Relaxed structures: TaWN2

One point defect at a time was put into TaWN2: Ta vacancy (site 1 of 2); Ta vacancy (site 2 of 2); H interstitial. The perfect cell has 24 atoms. Its lattice was held, and the atoms relaxed.

A neutral Ta vacancy (site 1 of 2) in TaWN2 (Pmm2), 24-atom cell, relaxed in r2SCAN:
23
Lattice="5.7616 0 0 -2.8808 0 -5.0105 0 8.6997 0" pbc="T T T"
W -1.44 1.433 -4.99
Ta -1.44 4.321 -4.995
W -1.44 7.28 -4.979
W 1.44 7.281 -4.997
N 0.088 2.838 -4.259
N 2.793 2.838 -4.259
N -0.003 5.81 -4.176
N 2.884 5.81 -4.176
N -0.006 8.696 -4.143
N 2.887 8.696 -4.143
W 1.44 0.006 -2.459
W 4.321 0.019 -2.494
Ta 1.44 2.876 -2.532
Ta 1.44 5.817 -2.494
Ta 4.321 5.83 -2.5
N 0.069 1.411 -1.663
N 2.812 1.411 -1.663
N 0.09 4.419 -1.657
N 2.791 4.419 -1.657
N 0.013 7.291 -1.625
N 2.868 7.291 -1.625
W 4.321 1.453 -0.053
Ta 4.321 4.282 -0.097

A neutral Ta vacancy (site 1 of 2) in TaWN2 (Pmm2), 24-atom cell, relaxed in PBE:
23
Lattice="5.7884 0 0 -2.8942 0 -5.0358 0 8.7416 0" pbc="T T T"
W -1.447 1.44 -5.016
Ta -1.447 4.343 -5.026
W -1.447 7.316 -5.002
W 1.447 7.319 -5.02
N 0.088 2.85 -4.284
N 2.807 2.85 -4.284
N -0.005 5.835 -4.195
N 2.899 5.835 -4.195
N -0.007 8.738 -4.162
N 2.901 8.738 -4.162
W 1.447 0.005 -2.467
W 4.341 0.018 -2.502
Ta 1.447 2.889 -2.546
Ta 1.447 5.847 -2.506
Ta 4.341 5.859 -2.509
N 0.063 1.421 -1.673
N 2.832 1.421 -1.673
N 0.086 4.44 -1.668
N 2.808 4.44 -1.668
N 0.011 7.325 -1.633
N 2.883 7.325 -1.633
W 4.341 1.458 -0.054
Ta 4.341 4.305 -0.099

A neutral Ta vacancy (site 2 of 2) in TaWN2 (Pmm2), 24-atom cell, relaxed in r2SCAN:
{"group": "Amm2", "cell": {"a": 8.7, "b": 5.762, "c": 10.021}, "sites": [["N", "4d", 0, 0.2438, 0.6612], ["N", "4e", 0.5, 0.2353, 0.9264], ["N", "8f", 0.1644, 0.2484, 0.9134], ["N", "8f", 0.324, 0.2346, 0.6686], ["Ta", "2b", 0.5, 0, 0.7535], ["Ta", "4c", 0.3342, 0, 0.4964], ["Ta", "4c", 0.3352, 0, 0.0083], ["W", "2a", 0, 0, 0.496], ["W", "2a", 0, 0, 0.9984], ["W", "4c", 0.162, 0, 0.248], ["W", "4c", 0.1648, 0, 0.7463]]}

A neutral Ta vacancy (site 2 of 2) in TaWN2 (Pmm2), 24-atom cell, relaxed in PBE:
{"group": "Amm2", "cell": {"a": 8.742, "b": 5.788, "c": 10.072}, "sites": [["N", "4d", 0, 0.2438, 0.6612], ["N", "4e", 0.5, 0.2349, 0.9269], ["N", "8f", 0.1647, 0.2485, 0.9132], ["N", "8f", 0.3241, 0.2355, 0.6687], ["Ta", "2b", 0.5, 0, 0.7538], ["Ta", "4c", 0.334, 0, 0.4967], ["Ta", "4c", 0.3345, 0, 0.0084], ["W", "2a", 0, 0, 0.4959], ["W", "2a", 0, 0, 0.9981], ["W", "4c", 0.1618, 0, 0.2478], ["W", "4c", 0.1647, 0, 0.746]]}

A neutral H interstitial in TaWN2 (Pmm2), 24-atom cell, relaxed in r2SCAN:
{"group": "Amm2", "cell": {"a": 8.7, "b": 5.762, "c": 10.021}, "sites": [["H", "2a", 0, 0, 0.5881], ["N", "4d", 0, 0.2462, 0.9231], ["N", "4e", 0.5, 0.2473, 0.1707], ["N", "8f", 0.1718, 0.2466, 0.1753], ["N", "8f", 0.3367, 0.2499, 0.9216], ["Ta", "2a", 0, 0, 0.2567], ["Ta", "2a", 0, 0, 0.7627], ["Ta", "4c", 0.1711, 0, 0.0075], ["Ta", "4c", 0.1779, 0, 0.5037], ["W", "2b", 0.5, 0, 0.0039], ["W", "2b", 0.5, 0, 0.5059], ["W", "4c", 0.3376, 0, 0.2559], ["W", "4c", 0.3385, 0, 0.7564]]}

A neutral H interstitial in TaWN2 (Pmm2), 24-atom cell, relaxed in PBE:
{"group": "Amm2", "cell": {"a": 8.742, "b": 5.788, "c": 10.072}, "sites": [["H", "2a", 0, 0, 0.588], ["N", "4d", 0, 0.2463, 0.9231], ["N", "4e", 0.5, 0.2477, 0.1707], ["N", "8f", 0.1719, 0.2465, 0.1754], ["N", "8f", 0.3367, 0.2496, 0.9215], ["Ta", "2a", 0, 0, 0.2568], ["Ta", "2a", 0, 0, 0.7626], ["Ta", "4c", 0.1711, 0, 0.0076], ["Ta", "4c", 0.1779, 0, 0.5037], ["W", "2b", 0.5, 0, 0.0042], ["W", "2b", 0.5, 0, 0.506], ["W", "4c", 0.3378, 0, 0.2557], ["W", "4c", 0.3383, 0, 0.7564]]}
